Relaxed structures: Hf2TaIr

Films of Hf2TaIr with (110) faces were cut to different thicknesses. Each has the bulk's composition, and bare surfaces. The in-plane lattice was held at the bulk's, and all atoms relaxed.

Hf2TaIr (P4/mmm), relaxed in r2SCAN+rVV10:
{"group": "P4/mmm", "cell": {"a": 3.255, "c": 6.926}, "sites": [["Hf", "2g", 0, 0, 0.265], ["Ir", "1d", 0.5, 0.5, 0.5], ["Ta", "1c", 0.5, 0.5, 0]]}

The (110) surface of Hf2TaIr (P4/mmm), 4.6 Å film, relaxed in r2SCAN:
8
Lattice="6.9541 0 0 0 4.6174 0 0 0 15.3002" pbc="T T F"
Hf 1.954 2.309 6.403
Hf 5 2.309 6.403
Ir 3.477 0 6.715
Ta 0 0 6.889
Ta 0 2.309 8.412
Ir 3.477 2.309 8.585
Hf 1.954 0 8.898
Hf 5 0 8.898

The (110) surface of Hf2TaIr (P4/mmm), 4.6 Å film, relaxed in PBEsol:
8
Lattice="6.8536 0 0 0 4.5986 0 0 0 15.3002" pbc="T T F"
Hf 1.906 2.299 6.397
Hf 4.947 2.299 6.397
Ir 3.427 0 6.729
Ta 0 0 6.886
Ta 0 2.299 8.414
Ir 3.427 2.299 8.571
Hf 1.906 0 8.904
Hf 4.947 0 8.904

The (110) surface of Hf2TaIr (P4/mmm), 4.6 Å film, relaxed in r2SCAN+rVV10:
8
Lattice="6.9257 0 0 0 4.6029 0 0 0 15.3002" pbc="T T F"
Hf 1.942 2.301 6.396
Hf 4.984 2.301 6.396
Ir 3.463 0 6.719
Ta 0 0 6.886
Ta 0 2.301 8.414
Ir 3.463 2.301 8.581
Hf 1.942 0 8.904
Hf 4.984 0 8.904

The (110) surface of Hf2TaIr (P4/mmm), 6.9 Å film, relaxed in r2SCAN:
12
Lattice="6.9541 0 0 0 4.6174 0 0 0 17.6003" pbc="T T F"
Hf 1.893 2.309 6.452
Hf 5.061 2.309 6.452
Ir 3.477 0 6.614
Ta 0 0 6.867
Hf 1.969 0 8.8
Hf 4.985 0 8.8
Ta 0 2.309 8.8
Ir 3.477 2.309 8.8
Ta 0 0 10.733
Ir 3.477 0 10.986
Hf 1.893 2.309 11.149
Hf 5.061 2.309 11.149

The (110) surface of Hf2TaIr (P4/mmm), 6.9 Å film, relaxed in PBEsol:
12
Lattice="6.8536 0 0 0 4.5986 0 0 0 17.6003" pbc="T T F"
Hf 1.85 2.299 6.458
Hf 5.003 2.299 6.458
Ir 3.427 0 6.644
Ta 0 0 6.806
Hf 1.894 0 8.8
Hf 4.96 0 8.8
Ta 0 2.299 8.8
Ir 3.427 2.299 8.8
Ta 0 0 10.795
Ir 3.427 0 10.957
Hf 1.85 2.299 11.143
Hf 5.003 2.299 11.143

The (110) surface of Hf2TaIr (P4/mmm), 6.9 Å film, relaxed in r2SCAN+rVV10:
12
Lattice="6.9257 0 0 0 4.6029 0 0 0 17.6003" pbc="T T F"
Hf 1.883 2.301 6.448
Hf 5.043 2.301 6.448
Ir 3.463 0 6.621
Ta 0 0 6.862
Hf 1.955 0 8.8
Hf 4.97 0 8.8
Ta 0 2.301 8.8
Ir 3.463 2.301 8.8
Ta 0 0 10.738
Ir 3.463 0 10.979
Hf 1.883 2.301 11.152
Hf 5.043 2.301 11.152

The (110) surface of Hf2TaIr (P4/mmm), 9.2 Å film, relaxed in r2SCAN:
16
Lattice="6.9541 0 0 0 4.6174 0 0 0 19.9005" pbc="T T F"
Hf 1.92 2.309 6.438
Hf 5.034 2.309 6.438
Ir 3.477 0 6.656
Ta 0 0 6.802
Ta 0 2.309 8.68
Ir 3.477 2.309 8.717
Hf 1.87 0 8.829
Hf 5.084 0 8.829
Hf 1.87 2.309 11.072
Hf 5.084 2.309 11.072
Ta 0 0 11.221
Ir 3.477 0 11.183
Ta 0 2.309 13.099
Ir 3.477 2.309 13.244
Hf 1.92 0 13.463
Hf 5.034 0 13.463

The (110) surface of Hf2TaIr (P4/mmm), 9.2 Å film, relaxed in PBEsol:
16
Lattice="6.8536 0 0 0 4.5986 0 0 0 19.9005" pbc="T T F"
Hf 1.874 2.299 6.451
Hf 4.979 2.299 6.451
Ir 3.427 0 6.668
Ta 0 0 6.803
Ta 0 2.299 8.682
Ir 3.427 2.299 8.713
Hf 1.834 0 8.839
Hf 5.019 0 8.839
Hf 1.834 2.299 11.061
Hf 5.019 2.299 11.061
Ta 0 0 11.218
Ir 3.427 0 11.188
Ta 0 2.299 13.097
Ir 3.427 2.299 13.233
Hf 1.874 0 13.449
Hf 4.979 0 13.449

The (110) surface of Hf2TaIr (P4/mmm), 9.2 Å film, relaxed in r2SCAN+rVV10:
16
Lattice="6.9257 0 0 0 4.6029 0 0 0 19.9005" pbc="T T F"
Hf 1.908 2.301 6.439
Hf 5.018 2.301 6.439
Ir 3.463 0 6.666
Ta 0 0 6.805
Ta 0 2.301 8.685
Ir 3.463 2.301 8.723
Hf 1.86 0 8.834
Hf 5.065 0 8.834
Hf 1.86 2.301 11.067
Hf 5.065 2.301 11.067
Ta 0 0 11.215
Ir 3.463 0 11.177
Ta 0 2.301 13.095
Ir 3.463 2.301 13.235
Hf 1.908 0 13.461
Hf 5.018 0 13.461
